Relaxed structures: InVO4

The crystal structure of InVO4 was changed from Cmcm to P2/c or Pnc2. The composition was held, and the atoms and the lattice relaxed within each structure's symmetry.

InVO4 (Cmcm), relaxed in r2SCAN+D3(BJ)-ATM:
{"group": "Cmcm", "cell": {"a": 5.742, "b": 8.476, "c": 6.623}, "sites": [["In", "4a", 0, 0, 0], ["O", "8f", 0, 0.2493, 0.5446], ["O", "8g", 0.2431, 0.0232, 0.25], ["V", "4c", 0, 0.3612, 0.75]]}

InVO4 (Pnc2), relaxed in r2SCAN+D3(BJ)-ATM:
{"group": "Pnc2", "cell": {"a": 4.979, "b": 4.656, "c": 5.852}, "sites": [["In", "2a", 0, 0, 0.9976], ["O", "4c", 0.2051, 0.1986, 0.2878], ["O", "4c", 0.3502, 0.7395, 0.0563], ["V", "2b", 0.5, 0, 0.3778]]}
